Orthorhombic Ti6CO2 from first principles

The starting structure is a calculated one from the Alexandria database (agm005638743).

We optimised the atoms and lattice with plane-wave r2SCAN in our DFT code, keeping the symmetry. We then ran the hybrid HSE06 (our DFT code) on the result. For comparison we relaxed it with PBEsol (our DFT code) and the machine-learned potential MACE-MPA-0.

Computing times, on virtual CPUs of a shared AMD EPYC server
Method | k-points | One run
r2SCAN (our DFT code) | 7×6×4 | 1.9 min on 1 CPU
r2SCAN (VASP) | 7×6×4 | not given
PBEsol (our DFT code) | 7×6×4 | 75 s on 1 CPU
r2SCAN+D3(BJ)-ATM (our DFT code) | 7×6×4 | 88 s on 1 CPU
HSE06 (our DFT code) | 7×6×4 | 68 s on 8 CPUs
HISS (our DFT code) | 7×6×4 | 86 s on 8 CPUs
MACE-MPA-0 | n/a | under 1 s on 1 CPU
PBEsol+DMFT (w2dynamics) | 8×8×4 | not given
One run is the wall time to compute the 18-atom cell from scratch, at fixed geometry with those k-points, plus any analysis of its bands, orbitals and charges, which differs between methods. DMFT's k-points and times are for primitive cells, which can have fewer atoms, and one run covers its bands and all the iterations of its loop.

The formation energy's elemental references include diamond-cubic C. HSE06 tends to make a metal's bands too wide and its moments too large, so a GGA is often nearer to measurement. The density of states is a broadened average over interpolated bands, and can be 20% or more from the value at the Fermi level itself.

The crystal is orthorhombic (Pnnm). Its primitive cell in extended XYZ format, in Å:
18
Lattice="4.7708 0 0 0 5.2063 0 0 0 8.974" pbc="T T T"
C 0 0 0
C 2.385 2.603 4.487
O 0 2.603 1.464
O 0 2.603 7.51
O 2.385 0 3.023
O 2.385 0 5.951
Ti 1.205 1.718 0
Ti 3.565 3.489 0
Ti 3.591 0.885 4.487
Ti 1.18 4.321 4.487
Ti 1.18 1.728 2.988
Ti 3.591 3.478 5.986
Ti 3.591 3.478 2.988
Ti 1.18 1.728 5.986
Ti 3.565 0.875 1.499
Ti 1.205 4.332 7.475
Ti 1.205 4.332 1.499
Ti 3.565 0.875 7.475

Property | r2SCAN | HSE06 | PBEsol | MACE-MPA-0
Formation energy (eV/atom) | −1.587 | n/a | −1.533 | −1.503
Volume per atom (Å³) | 12.38 | n/a | 12.12 | 12.35
Bulk modulus (GPa) | n/a | n/a | 187 | 206
Density of states within 0.4 eV of E_F (states/eV per atom) | 0.68 | 0.48 | 0.75 | n/a
Shear modulus (GPa) | n/a | n/a | 98 | 98
Debye temperature from elasticity (K) | n/a | n/a | 637 | 640

It has no band gap in r2SCAN, and the states at the Fermi level are mainly Ti d. It has none in HSE06 or HISS either. Dynamical mean-field theory (PBEsol+DMFT in w2dynamics; U = 4.6 eV and J = 0.57 eV on Ti d; a static U of 8 eV on O p) describes the paramagnet at 600 K. Such results depend on U and J, and some true Mott insulators stay metals. The paramagnet is a Fermi liquid. It has a mass enhancement of 1.2 and no large unscreened d moment.

At 0 K, PBEsol finds no imaginary vibration at the zone centre.